Relaxed structures: HfSiC2

Biaxial strain was applied to HfSiC2 in the (001) plane. Positive strain is tensile. Indices refer to the conventional cell of the ordered crystal (P-4m2). The atoms and the rest of the lattice relaxed, so that the only stress is the imposed one.

HfSiC2 (P-4m2), relaxed in rSCAN (GPAW):
{"group": "P-4m2", "cell": {"a": 3.302, "c": 4.794}, "sites": [["C", "2g", 0, 0.5, 0.284], ["Hf", "1b", 0.5, 0.5, 0], ["Si", "1d", 0, 0, 0.5]]}

HfSiC2 (P-4m2), -2% biaxial strain in the (001) plane, relaxed in r2SCAN (VASP):
{"group": "P-4m2", "cell": {"a": 3.234, "c": 4.874}, "sites": [["C", "2g", 0, 0.5, 0.2844], ["Hf", "1b", 0.5, 0.5, 0], ["Si", "1d", 0, 0, 0.5]]}

HfSiC2 (P-4m2), -2% biaxial strain in the (001) plane, relaxed in PBEsol (Quantum ESPRESSO):
{"group": "P-4m2", "cell": {"a": 3.225, "c": 4.888}, "sites": [["C", "2g", 0, 0.5, 0.2854], ["Hf", "1b", 0.5, 0.5, 0], ["Si", "1d", 0, 0, 0.5]]}

HfSiC2 (P-4m2), -2% biaxial strain in the (001) plane, relaxed in PBE (GPAW):
{"group": "P-4m2", "cell": {"a": 3.251, "c": 4.918}, "sites": [["C", "2g", 0, 0.5, 0.285], ["Hf", "1b", 0.5, 0.5, 0], ["Si", "1d", 0, 0, 0.5]]}

HfSiC2 (P-4m2), -1% biaxial strain in the (001) plane, relaxed in r2SCAN (VASP):
{"group": "P-4m2", "cell": {"a": 3.267, "c": 4.834}, "sites": [["C", "2g", 0, 0.5, 0.284], ["Hf", "1b", 0.5, 0.5, 0], ["Si", "1d", 0, 0, 0.5]]}

HfSiC2 (P-4m2), -1% biaxial strain in the (001) plane, relaxed in PBEsol (Quantum ESPRESSO):
{"group": "P-4m2", "cell": {"a": 3.258, "c": 4.846}, "sites": [["C", "2g", 0, 0.5, 0.2852], ["Hf", "1b", 0.5, 0.5, 0], ["Si", "1d", 0, 0, 0.5]]}

HfSiC2 (P-4m2), -1% biaxial strain in the (001) plane, relaxed in PBE (GPAW):
{"group": "P-4m2", "cell": {"a": 3.284, "c": 4.878}, "sites": [["C", "2g", 0, 0.5, 0.2847], ["Hf", "1b", 0.5, 0.5, 0], ["Si", "1d", 0, 0, 0.5]]}

HfSiC2 (P-4m2), -1% biaxial strain in the (001) plane, relaxed in rSCAN (GPAW):
{"group": "P-4m2", "cell": {"a": 3.269, "c": 4.836}, "sites": [["C", "2g", 0, 0.5, 0.2844], ["Hf", "1b", 0.5, 0.5, 0], ["Si", "1d", 0, 0, 0.5]]}

HfSiC2 (P-4m2), +1% biaxial strain in the (001) plane, relaxed in r2SCAN (VASP):
{"group": "P-4m2", "cell": {"a": 3.333, "c": 4.75}, "sites": [["C", "2g", 0, 0.5, 0.2833], ["Hf", "1b", 0.5, 0.5, 0], ["Si", "1d", 0, 0, 0.5]]}

HfSiC2 (P-4m2), +1% biaxial strain in the (001) plane, relaxed in PBEsol (Quantum ESPRESSO):
{"group": "P-4m2", "cell": {"a": 3.324, "c": 4.756}, "sites": [["C", "2g", 0, 0.5, 0.2848], ["Hf", "1b", 0.5, 0.5, 0], ["Si", "1d", 0, 0, 0.5]]}

HfSiC2 (P-4m2), +1% biaxial strain in the (001) plane, relaxed in PBE (GPAW):
{"group": "P-4m2", "cell": {"a": 3.35, "c": 4.793}, "sites": [["C", "2g", 0, 0.5, 0.2841], ["Hf", "1b", 0.5, 0.5, 0], ["Si", "1d", 0, 0, 0.5]]}

HfSiC2 (P-4m2), +2% biaxial strain in the (001) plane, relaxed in r2SCAN (VASP):
{"group": "P-4m2", "cell": {"a": 3.366, "c": 4.706}, "sites": [["C", "2g", 0, 0.5, 0.283], ["Hf", "1b", 0.5, 0.5, 0], ["Si", "1d", 0, 0, 0.5]]}

HfSiC2 (P-4m2), +2% biaxial strain in the (001) plane, relaxed in PBEsol (Quantum ESPRESSO):
{"group": "P-4m2", "cell": {"a": 3.357, "c": 4.704}, "sites": [["C", "2g", 0, 0.5, 0.2848], ["Hf", "1b", 0.5, 0.5, 0], ["Si", "1d", 0, 0, 0.5]]}

HfSiC2 (P-4m2), +2% biaxial strain in the (001) plane, relaxed in PBE (GPAW):
{"group": "P-4m2", "cell": {"a": 3.383, "c": 4.744}, "sites": [["C", "2g", 0, 0.5, 0.2838], ["Hf", "1b", 0.5, 0.5, 0], ["Si", "1d", 0, 0, 0.5]]}

HfSiC2 (P-4m2), +2% biaxial strain in the (001) plane, other dimensions held, relaxed in r2SCAN (VASP):
{"group": "P-4m2", "cell": {"a": 3.366, "c": 4.792}, "sites": [["C", "2g", 0, 0.5, 0.282], ["Hf", "1b", 0.5, 0.5, 0], ["Si", "1d", 0, 0, 0.5]]}

HfSiC2 (P-4m2), +2% biaxial strain in the (001) plane, other dimensions held, relaxed in PBEsol (Quantum ESPRESSO):
{"group": "P-4m2", "cell": {"a": 3.357, "c": 4.802}, "sites": [["C", "2g", 0, 0.5, 0.2835], ["Hf", "1b", 0.5, 0.5, 0], ["Si", "1d", 0, 0, 0.5]]}

HfSiC2 (P-4m2), +2% biaxial strain in the (001) plane, other dimensions held, relaxed in PBE (GPAW):
{"group": "P-4m2", "cell": {"a": 3.383, "c": 4.837}, "sites": [["C", "2g", 0, 0.5, 0.2827], ["Hf", "1b", 0.5, 0.5, 0], ["Si", "1d", 0, 0, 0.5]]}
